Computed properties of Y2ScRh3Ni3In3 (Imm2)

Y2ScRh3Ni3In3 was derived from ScRhNiIn (F-43m) by replacing 66.7% of the Sc by Y in an ordered pattern.

The geometry is from r2SCAN (500 eV cutoff) under symmetry constraints. Values from PBEsol and the machine-learned potential SevenNet-l3i5 follow a separate relaxation.

Computing times, on virtual CPUs of a shared AMD EPYC server
Method | k-points | One run
r2SCAN | 10×10×10 | 5.7 min on 2 CPUs
PBEsol | 10×10×10 | 2.5 min on 2 CPUs
SevenNet-l3i5 | n/a | under 1 s on 1 CPU
One run is the wall time to compute the 12-atom cell from scratch, at fixed geometry with those k-points, plus any analysis of its bands, orbitals and charges, which differs between methods.

The properties listed below are for a state with no moment on Ni. The density of states is a broadened average over interpolated bands, and can be 20% or more from the value at the Fermi level itself. The k-mesh alone changes the proportions of a cell here by 3.7%, so axial ratios and single lattice constants are uncertain by about that much.

Property | r2SCAN | PBEsol | SevenNet-l3i5
Formation energy (eV/atom) | −0.580 | −0.542 | −0.586
Volume per atom (Å³) | 17.02 | 16.65 | 17.54
Bulk modulus (GPa) | n/a | 133 | 108
Density of states within 0.4 eV of E_F (states/eV per atom) | 0.64 | 0.66 | n/a
Shear modulus (GPa) | n/a | 28 | 27
Debye temperature from elasticity (K) | n/a | 236 | 235

It has no band gap in r2SCAN.

At 0 K, r2SCAN finds no imaginary vibration at the zone centre.

data_Y2ScRh3Ni3In3
_symmetry_space_group_name_H-M 'Imm2'
_symmetry_Int_Tables_number 44
_cell_length_a 4.609
_cell_length_b 13.869
_cell_length_c 6.389
_cell_angle_alpha 90
_cell_angle_beta 90
_cell_angle_gamma 90
loop_
_atom_site_label
_atom_site_fract_x
_atom_site_fract_y
_atom_site_fract_z
Y1 0 0.1649 0.9994
Sc1 0 0.5 0.0008
Ni1 0 0.3414 0.7637
Ni2 0 0 0.7314
Rh1 0 0.3402 0.2376
Rh2 0 0 0.2673
In1 0 0.1691 0.4981
In2 0.5 0 0.0031